Relaxed structures: Ta2WMoSi8

In Ta2WMoSi8, every Ta atom was replaced by V, Nb or Hf. Each began in the structure of Ta2WMoSi8, and the atoms and the lattice relaxed within its symmetry.

Ta2WMoSi8 (Cmm2), relaxed in SCAN (VASP):
{"group": "Cmm2", "cell": {"a": 4.575, "b": 7.96, "c": 9.118}, "sites": [["Mo", "2a", 0, 0, 0.0018], ["Si", "4e", 0, 0.1658, 0.2481], ["Si", "4e", 0, 0.1667, 0.7525], ["Si", "4e", 0, 0.3332, 0.4978], ["Si", "4e", 0, 0.3344, 0.0015], ["Ta", "2a", 0, 0, 0.5], ["Ta", "2b", 0, 0.5, 0.7497], ["W", "2b", 0, 0.5, 0.2486]]}

Ta2WMoSi8 (Cmm2), relaxed in LDA (SIESTA):
{"group": "Cmm2", "cell": {"a": 4.549, "b": 7.921, "c": 9.071}, "sites": [["Mo", "2a", 0, 0, 0.0019], ["Si", "4e", 0, 0.1662, 0.2484], ["Si", "4e", 0, 0.1667, 0.7521], ["Si", "4e", 0, 0.333, 0.4984], ["Si", "4e", 0, 0.3339, 0.001], ["Ta", "2a", 0, 0, 0.4998], ["Ta", "2b", 0, 0.5, 0.7499], ["W", "2b", 0, 0.5, 0.2486]]}

V2WMoSi8 (Cmm2), relaxed in PBEsol (VASP):
{"group": "Cmm2", "cell": {"a": 4.473, "b": 7.79, "c": 8.927}, "sites": [["Mo", "2a", 0, 0, 0.9997], ["Si", "4e", 0, 0.1645, 0.7468], ["Si", "4e", 0, 0.1655, 0.2537], ["Si", "4e", 0, 0.3347, 0.9955], ["Si", "4e", 0, 0.3353, 0.504], ["V", "2a", 0, 0, 0.5014], ["V", "2b", 0, 0.5, 0.7485], ["W", "2b", 0, 0.5, 0.2505]]}

V2WMoSi8 (Cmm2), relaxed in LDA (SIESTA):
{"group": "Cmm2", "cell": {"a": 4.448, "b": 7.753, "c": 8.88}, "sites": [["Mo", "2a", 0, 0, 0.9996], ["Si", "4e", 0, 0.1647, 0.7467], ["Si", "4e", 0, 0.1655, 0.2538], ["Si", "4e", 0, 0.3346, 0.9955], ["Si", "4e", 0, 0.3351, 0.504], ["V", "2a", 0, 0, 0.5015], ["V", "2b", 0, 0.5, 0.7484], ["W", "2b", 0, 0.5, 0.2506]]}

Nb2WMoSi8 (Cmm2), relaxed in LDA (SIESTA):
{"group": "Cmm2", "cell": {"a": 4.55, "b": 7.948, "c": 9.081}, "sites": [["Mo", "2a", 0, 0, 0.0022], ["Nb", "2a", 0, 0, 0.4989], ["Nb", "2b", 0, 0.5, 0.7507], ["Si", "4e", 0, 0.1662, 0.2484], ["Si", "4e", 0, 0.1663, 0.752], ["Si", "4e", 0, 0.3334, 0.4985], ["Si", "4e", 0, 0.3339, 0.001], ["W", "2b", 0, 0.5, 0.2482]]}

Hf2WMoSi8 (Cmm2), relaxed in PBEsol (VASP):
{"group": "Cmm2", "cell": {"a": 4.601, "b": 8.165, "c": 9.291}, "sites": [["Hf", "2a", 0, 0, 0.5043], ["Hf", "2b", 0, 0.5, 0.7454], ["Mo", "2a", 0, 0, 0.0048], ["Si", "4e", 0, 0.1662, 0.2451], ["Si", "4e", 0, 0.1693, 0.7647], ["Si", "4e", 0, 0.3306, 0.4861], ["Si", "4e", 0, 0.3339, 0.0042], ["W", "2b", 0, 0.5, 0.2454]]}

Hf2WMoSi8 (Cmm2), relaxed in SCAN (VASP):
{"group": "Cmm2", "cell": {"a": 4.594, "b": 8.156, "c": 9.303}, "sites": [["Hf", "2a", 0, 0, 0.5059], ["Hf", "2b", 0, 0.5, 0.7438], ["Mo", "2a", 0, 0, 0.005], ["Si", "4e", 0, 0.1652, 0.2449], ["Si", "4e", 0, 0.1695, 0.7671], ["Si", "4e", 0, 0.3306, 0.4833], ["Si", "4e", 0, 0.3348, 0.0048], ["W", "2b", 0, 0.5, 0.2452]]}

Hf2WMoSi8 (Cmm2), relaxed in LDA (SIESTA):
{"group": "Cmm2", "cell": {"a": 4.573, "b": 8.118, "c": 9.228}, "sites": [["Hf", "2a", 0, 0, 0.5041], ["Hf", "2b", 0, 0.5, 0.7456], ["Mo", "2a", 0, 0, 0.0046], ["Si", "4e", 0, 0.1662, 0.2456], ["Si", "4e", 0, 0.1692, 0.7635], ["Si", "4e", 0, 0.3307, 0.4872], ["Si", "4e", 0, 0.3339, 0.0038], ["W", "2b", 0, 0.5, 0.2457]]}

Hf2WMoSi8 (Cmm2), held on the lattice of Ta2WMoSi8, relaxed in r2SCAN (VASP):
{"group": "Cmm2", "cell": {"a": 4.594, "b": 7.962, "c": 9.159}, "sites": [["Hf", "2a", 0, 0, 0.5045], ["Hf", "2b", 0, 0.5, 0.7452], ["Mo", "2a", 0, 0, 0.005], ["Si", "4e", 0, 0.1672, 0.2456], ["Si", "4e", 0, 0.168, 0.7648], ["Si", "4e", 0, 0.3319, 0.486], ["Si", "4e", 0, 0.3329, 0.0036], ["W", "2b", 0, 0.5, 0.2452]]}

Hf2WMoSi8 (Cmm2), held on the lattice of Ta2WMoSi8, relaxed in PBEsol (VASP):
{"group": "Cmm2", "cell": {"a": 4.577, "b": 7.969, "c": 9.127}, "sites": [["Hf", "2a", 0, 0, 0.5042], ["Hf", "2b", 0, 0.5, 0.7455], ["Mo", "2a", 0, 0, 0.0047], ["Si", "4e", 0, 0.1671, 0.2457], ["Si", "4e", 0, 0.1686, 0.7634], ["Si", "4e", 0, 0.3312, 0.4875], ["Si", "4e", 0, 0.3329, 0.0034], ["W", "2b", 0, 0.5, 0.2455]]}

Hf2WMoSi8 (Cmm2), held on the lattice of Ta2WMoSi8, relaxed in LDA (SIESTA):
{"group": "Cmm2", "cell": {"a": 4.549, "b": 7.921, "c": 9.071}, "sites": [["Hf", "2a", 0, 0, 0.504], ["Hf", "2b", 0, 0.5, 0.7457], ["Mo", "2a", 0, 0, 0.0045], ["Si", "4e", 0, 0.1671, 0.2461], ["Si", "4e", 0, 0.1686, 0.7624], ["Si", "4e", 0, 0.3312, 0.4884], ["Si", "4e", 0, 0.333, 0.0031], ["W", "2b", 0, 0.5, 0.2458]]}
